Fe9Al3O2 (P-3m1)

Fe9Al3O2 was built from Sc9Al3O2 (P-3m1) by replacing Sc by Fe.

We optimised the atoms and lattice with plane-wave PBEsol in VASP, keeping the symmetry. We then ran the hybrid HSE06 (VASP) on the result. For comparison we relaxed it with the machine-learned potential PET-OMat-S.

Computing times, on virtual CPUs of a shared Intel Xeon server
Method | k-points | One run
PBEsol (VASP) | 6×6×4 | 5.1 min on 2 CPUs
r2SCAN (VASP) | 6×6×4 | 9 min on 2 CPUs
HSE06 (VASP) | 3×3×2 | 27 min on 16 CPUs
PET-OMat-S | n/a | under 1 s on 1 CPU
One run is the wall time to compute the 14-atom cell from scratch, at fixed geometry with those k-points, plus any analysis of its bands, orbitals and charges, which differs between methods.

Bulk Fe9Al3O2 was computed with parallel spins. At its relaxed geometry under PBEsol, one antiparallel start ends about 35 meV per magnetic atom higher, and no other order was tried.

Property | Method and value
Formation energy (eV/atom) | PBEsol gives −0.311
Spin moment per atom (μB) | PBEsol gives 1.11, HSE06 gives 1.58
Volume per atom (Å³) | PBEsol gives 10.85, PET-OMat-S gives 14.52
Bulk modulus (GPa) | PET-OMat-S gives 62

It has no band gap in PBEsol, and the states at the Fermi level are mainly Fe d.

At 0 K, PET-OMat-S finds no imaginary vibration in a supercell of 56 atoms.

The crystal is trigonal (P-3m1). Its primitive cell in POSCAR format:
Fe9Al3O2
1.0
2.615 4.5294 0
2.615 -4.5294 0
0 0 -6.4112
O Al Fe
2 3 9
Direct
0.3333 0.6667 0.173
0.6667 0.3333 0.827
0 0 0
0.3333 0.6667 0.6658
0.6667 0.3333 0.3342
0.5 0 0
0 0.5 0
0.5 0.5 0
0.1562 0.8438 0.3425
0.8438 0.1562 0.6575
0.1562 0.3124 0.3425
0.8438 0.6876 0.6575
0.6876 0.8438 0.3425
0.3124 0.1562 0.6575